Relaxed structures: CsRbBi2S4

Films of CsRbBi2S4 with (100) faces were cut to different thicknesses. Each has the bulk's composition, and bare surfaces. Indices refer to the conventional cell of the ordered crystal (C2). The in-plane lattice was held at the bulk's, and all atoms relaxed.

CsRbBi2S4 (C2), relaxed in r2SCAN (VASP):
{"group": "C2", "cell": {"a": 9.256, "b": 10.067, "c": 7.2, "beta": 120.46}, "sites": [["Bi", "2a", 0, 0.5655, 0], ["Bi", "2b", 0, 0.7179, 0.5], ["Cs", "2a", 0, 0.0041, 0], ["Rb", "2b", 0, 0.2808, 0.5], ["S", "4c", 0.1968, 0.5608, 0.4589], ["S", "4c", 0.198, 0.7227, 0.9618]]}

CsRbBi2S4 (C2), relaxed in PBEsol (Quantum ESPRESSO):
{"group": "C2", "cell": {"a": 9.146, "b": 9.835, "c": 7.165, "beta": 120.88}, "sites": [["Bi", "2a", 0, 0.5649, 0], ["Bi", "2b", 0, 0.7185, 0.5], ["Cs", "2a", 0, 0.0048, 0], ["Rb", "2b", 0, 0.2801, 0.5], ["S", "4c", 0.2007, 0.5578, 0.4597], ["S", "4c", 0.2014, 0.7258, 0.9619]]}

The (100) surface of CsRbBi2S4 (C2), 7.8 Å film, relaxed in r2SCAN (VASP):
16
Lattice="7.2004 0 0 0 10.0678 0 0 0 20.0869" pbc="T T F"
S 0.862 1.689 7.249
S 4.479 1.021 7.276
Cs 2.836 4.501 7.604
Rb 6.374 8.495 7.924
Bi 6.068 2.204 8.924
Bi 2.472 0.634 8.969
S 0.12 5.522 9.525
S 3.721 7.5 9.61
S 3.356 2.466 10.477
S 6.956 0.488 10.562
Bi 4.604 5.668 11.118
Bi 1.008 7.238 11.163
Rb 0.703 3.461 12.163
Cs 4.241 9.535 12.483
S 2.597 6.055 12.811
S 6.214 6.723 12.838

The (100) surface of CsRbBi2S4 (C2), 7.8 Å film, relaxed in PBEsol (Quantum ESPRESSO):
16
Lattice="7.1651 0 0 0 9.8353 0 0 0 20.0869" pbc="T T F"
S 4.472 1.05 7.293
S 0.874 1.62 7.272
Cs 2.758 4.389 7.649
Rb 6.279 8.291 7.921
Bi 2.49 0.609 9.012
Bi 6.07 2.17 8.977
S 0.022 5.313 9.507
S 3.605 7.396 9.58
S 3.437 2.478 10.507
S 7.019 0.395 10.58
Bi 4.552 5.526 11.075
Bi 0.972 7.088 11.11
Rb 0.763 3.374 12.166
Cs 4.284 9.307 12.438
S 2.57 5.968 12.794
S 6.168 6.538 12.815

The (100) surface of CsRbBi2S4 (C2), 11.8 Å film, relaxed in r2SCAN (VASP):
24
Lattice="7.2004 0 0 0 10.0678 0 0 0 24.0116" pbc="T T F"
S 1.345 1.946 6.656
S 4.963 0.692 6.754
Cs 2.391 4.992 7.896
Bi 6.394 2.114 8.275
Bi 2.779 0.753 8.369
Rb 5.998 8.072 8.35
S 3.734 2.607 9.807
S 0.193 0.443 9.898
S 7.107 5.641 10.402
S 3.505 7.18 10.418
Cs 4.718 0.069 12.006
Rb 1.117 2.882 12.006
Bi 4.718 5.576 12.006
Bi 1.117 7.224 12.006
S 2.328 5.641 13.61
S 5.93 7.18 13.594
S 2.041 0.443 14.113
S 5.701 2.607 14.205
Bi 6.656 0.753 15.642
Bi 3.041 2.114 15.737
Rb 3.437 8.072 15.661
Cs 7.044 4.992 16.116
S 4.472 0.692 17.257
S 0.89 1.946 17.355

The (100) surface of CsRbBi2S4 (C2), 11.8 Å film, relaxed in PBEsol (Quantum ESPRESSO):
24
Lattice="7.1651 0 0 0 9.8353 0 0 0 24.0116" pbc="T T F"
S 1.327 1.91 6.791
S 4.929 0.699 6.875
Cs 2.377 4.881 7.998
Bi 6.36 2.066 8.447
Rb 5.966 7.866 8.4
Bi 2.77 0.75 8.515
S 3.776 2.63 9.932
S 0.238 0.34 10.019
S 7.056 5.479 10.397
S 3.471 7.039 10.419
Cs 4.694 0.041 12.006
Rb 1.112 2.825 12.006
Bi 4.694 5.411 12.006
Bi 1.112 7.081 12.006
S 2.333 5.479 13.614
S 5.918 7.039 13.593
S 1.986 0.34 13.993
S 5.613 2.63 14.08
Bi 6.619 0.75 15.497
Bi 3.028 2.066 15.564
Rb 3.423 7.866 15.612
Cs 7.012 4.881 16.013
S 4.46 0.699 17.137
S 0.897 1.91 17.221

The (100) surface of CsRbBi2S4 (C2), 15.7 Å film, relaxed in r2SCAN (VASP):
32
Lattice="7.2004 0 0 0 10.0678 0 0 0 27.9364" pbc="T T F"
S 1.077 1.774 6.934
S 4.705 0.919 6.994
Cs 2.654 4.752 7.641
Rb 6.231 8.262 8.039
Bi 6.241 2.172 8.614
Bi 2.633 0.706 8.659
S 0 5.511 9.903
S 3.594 7.381 9.877
S 3.513 2.6 10.109
S 7.147 0.423 10.213
Bi 4.615 5.65 11.426
Bi 1.006 7.23 11.482
Rb 0.929 2.926 12.236
Cs 4.394 10.007 12.26
S 2.457 5.869 13.11
S 6.028 7.017 13.106
S 2.136 0.835 14.826
S 5.766 1.984 14.831
Cs 0.2 4.973 15.677
Rb 3.665 7.96 15.701
Bi 7.179 0.617 16.51
Bi 3.588 2.196 16.454
S 4.647 5.457 17.723
S 1.081 7.634 17.828
S 4.594 0.477 18.033
S 0.999 2.347 18.059
Bi 1.961 5.74 19.277
Bi 5.553 7.206 19.323
Rb 5.563 3.229 19.898
Cs 1.94 9.786 20.296
S 7.089 5.953 20.942
S 3.516 6.808 21.002

The (100) surface of CsRbBi2S4 (C2), 15.7 Å film, relaxed in PBEsol (Quantum ESPRESSO):
32
Lattice="7.1651 0 0 0 9.8353 0 0 0 27.9364" pbc="T T F"
S 4.651 0.951 7.136
S 1.039 1.715 7.092
Cs 2.575 4.626 7.751
Rb 6.119 8.074 8.089
Bi 2.602 0.68 8.828
Bi 6.193 2.13 8.806
S 7.043 5.306 9.874
S 3.446 7.313 9.865
S 7.159 0.301 10.344
S 3.542 2.619 10.252
Bi 4.492 5.52 11.384
Bi 0.906 7.074 11.434
Rb 0.942 2.833 12.307
Cs 4.404 9.786 12.321
S 2.378 5.758 13.095
S 5.934 6.824 13.098
S 2.193 0.84 14.841
S 5.802 1.907 14.838
Cs 0.167 4.868 15.616
Rb 3.629 7.75 15.63
Bi 3.665 2.156 16.502
Bi 0.079 0.603 16.553
S 4.578 5.219 17.593
S 1.029 7.537 17.684
S 4.693 0.388 18.062
S 1.125 2.395 18.072
Bi 1.969 5.598 19.108
Bi 5.544 7.047 19.13
Rb 5.617 3.157 19.847
Cs 1.996 9.544 20.185
S 7.085 5.869 20.801
S 3.532 6.633 20.845

The (100) surface of CsRbBi2S4 (C2), 19.6 Å film, relaxed in r2SCAN (VASP):
40
Lattice="7.2004 0 0 0 10.0678 0 0 0 31.8612" pbc="T T F"
S 1.297 1.847 6.735
S 4.926 0.788 6.828
Cs 2.552 4.899 7.706
Rb 6.179 8.125 8.17
Bi 6.405 2.133 8.396
Bi 2.791 0.74 8.466
S 3.709 2.635 9.886
S 0.162 0.423 10.007
S 0.001 5.557 10.143
S 3.588 7.256 10.094
Bi 4.698 5.617 11.682
Bi 1.096 7.217 11.735
Cs 4.606 10.058 12.029
Rb 1.117 2.898 12.072
S 6.003 7.146 13.295
S 2.435 5.751 13.359
S 2.253 0.622 14.397
S 5.869 2.279 14.359
Bi 7.076 0.695 15.931
Bi 3.476 2.225 15.931
Cs 7.076 5.147 15.931
Rb 3.476 7.852 15.931
S 4.699 0.622 17.464
S 1.083 2.279 17.502
S 4.517 5.751 18.502
S 0.949 7.146 18.566
Rb 5.835 2.898 19.789
Cs 2.347 10.058 19.832
Bi 5.857 7.217 20.127
Bi 2.254 5.617 20.179
S 6.951 5.557 21.718
S 3.364 7.256 21.768
S 6.79 0.423 21.854
S 3.243 2.635 21.975
Bi 4.161 0.74 23.396
Bi 0.548 2.133 23.465
Rb 0.773 8.125 23.691
Cs 4.4 4.899 24.155
S 2.026 0.788 25.034
S 5.656 1.847 25.126

The (100) surface of CsRbBi2S4 (C2), 19.6 Å film, relaxed in PBEsol (Quantum ESPRESSO):
40
Lattice="7.1651 0 0 0 9.8353 0 0 0 31.8612" pbc="T T F"
S 1.224 1.772 6.984
S 4.841 0.834 7.053
Cs 2.527 4.747 7.844
Rb 6.114 7.948 8.241
Bi 2.738 0.715 8.727
Bi 6.332 2.088 8.689
S 3.709 2.654 10.121
S 7.089 5.357 10.124
S 3.487 7.176 10.087
S 0.176 0.293 10.23
Bi 4.589 5.473 11.653
Bi 1.012 7.067 11.703
Cs 4.571 9.791 12.143
Rb 1.079 2.853 12.177
S 5.947 6.936 13.309
S 2.397 5.655 13.364
S 2.227 0.593 14.4
S 5.82 2.264 14.362
Bi 7.042 0.681 15.931
Bi 3.459 2.199 15.931
Cs 7.042 5.053 15.931
Rb 3.459 7.659 15.931
S 4.692 0.593 17.461
S 1.098 2.264 17.499
S 4.521 5.655 18.497
S 0.971 6.936 18.552
Rb 5.839 2.853 19.684
Cs 2.347 9.791 19.718
Bi 2.329 5.473 20.208
Bi 5.906 7.067 20.158
S 6.742 0.293 21.632
S 3.21 2.654 21.741
S 6.995 5.357 21.737
S 3.431 7.176 21.774
Bi 4.18 0.715 23.134
Bi 0.586 2.088 23.172
Rb 0.804 7.948 23.62
Cs 4.391 4.747 24.017
S 2.077 0.834 24.809
S 5.694 1.772 24.878
